Computed properties of Sb4As2Se3 (C2/m)

The starting structure is a calculated one from the Alexandria database (agm005688643).

We optimised the atoms and lattice with plane-wave PBEsol in VASP, keeping the symmetry. For comparison we relaxed it with the machine-learned potential SevenNet-l3i5.

Computing times, on virtual CPUs of a shared Intel Xeon server
Method | k-points | One run
PBEsol (VASP) | 8×8×8 | 5.2 min on 1 CPU
HLE17 (VASP) | 8×8×8 | 5.3 min on 4 CPUs
HSE06 (VASP) | 5×5×5 | 27 min on 16 CPUs
SevenNet-l3i5 | n/a | under 1 s on 1 CPU
One run is the wall time to compute the 9-atom cell from scratch, at fixed geometry with those k-points, plus any analysis of its bands, orbitals and charges, which differs between methods.

A machine-learned potential finds that this structure, once disturbed, distorts and gains at least 10 meV per atom.

The crystal is monoclinic, C2/m (No. 12), with a = 13.642 Å, b = 3.992 Å, c = 10.190 Å, β = 120.2°. Its sites are As 4i (0.4068, 0, 0.5899); Se 2a (0, 0, 0), 4i (0.1968, 0, 0.8027); Sb 4i (0.1828, 0, 0.3208), 4i (0.3970, 0, 0.1086).

Formation energy (eV/atom): PBEsol gives −0.090, SevenNet-l3i5 gives −0.118
Volume per atom (Å³): PBEsol gives 26.64, SevenNet-l3i5 gives 30.41
Bulk modulus (GPa): SevenNet-l3i5 gives 18

It has no band gap in PBEsol. r2SCAN in the program VASP has no result, as its relaxation didn't settle in 14 steps.

At 0 K, SevenNet-l3i5 finds it unstable, with imaginary vibration at the zone centre (down to 37i cm⁻¹).